Tetragonal Zr4Ag4Si5Ge3 from first principles

Zr4Ag4Si5Ge3 was derived from ZrCuGe2 (P4/nmm) by replacing Cu by Ag, then replacing 62.5% of the Ge by Si in an ordered pattern.

Method
r2SCAN: meta-GGA DFT (VASP), gave the structure
PBEsol: plane-wave DFT (VASP), relaxed for itself
PET-OMAD-S: machine-learned potential, relaxed for itself

Computing times, on virtual CPUs of a shared Intel Xeon server
Method | k-points | One run
r2SCAN (VASP) | 6×6×6 | not given
r2SCAN (GPAW) | 6×6×6 | 12 min on 8 CPUs
PBEsol (VASP) | 6×6×6 | not given
PET-OMAD-S | n/a | 1.1 s on 1 CPU
One run is the wall time to compute the 16-atom cell from scratch, at fixed geometry with those k-points, plus any analysis of its bands, orbitals and charges, which differs between methods.

The density of states is a broadened average over interpolated bands, and can be 20% or more from the value at the Fermi level itself. The k-mesh alone can make changes of about 3% in the density of states, so its trend here is hardly resolved.

Properties
Property | r2SCAN | PBEsol | PET-OMAD-S
Formation energy (eV/atom) | −0.353 | −0.452 | −0.462
Volume per atom (Å³) | 17.42 | 16.95 | 16.90
Bulk modulus (GPa) | n/a | n/a | 120
Density of states within 0.4 eV of E_F (states/eV per atom) | 0.38 | 0.39 | n/a

It has no band gap in r2SCAN.

Stability
At 0 K, PET-OMAD-S finds no imaginary vibration in a supercell of 64 atoms. Its r2SCAN energy of mixing from ZrAgGe2 and ZrAgSi2 in the P4/nmm structure is +11 meV/atom.

Structure
data_Zr4Ag4Si5Ge3
_symmetry_space_group_name_H-M 'I-42m'
_symmetry_Int_Tables_number 121
_cell_length_a 5.403
_cell_length_b 5.403
_cell_length_c 19.096
_cell_angle_alpha 90
_cell_angle_beta 90
_cell_angle_gamma 90
loop_
_atom_site_label
_atom_site_fract_x
_atom_site_fract_y
_atom_site_fract_z
Ag1 0 0 0.2504
Ag2 0 0.5 0.25
Si1 0 0 0
Ge1 0 0 0.5
Ge2 0 0.5 0
Si2 0.2496 0.2496 0.3481
Zr1 0.2478 0.2478 0.1131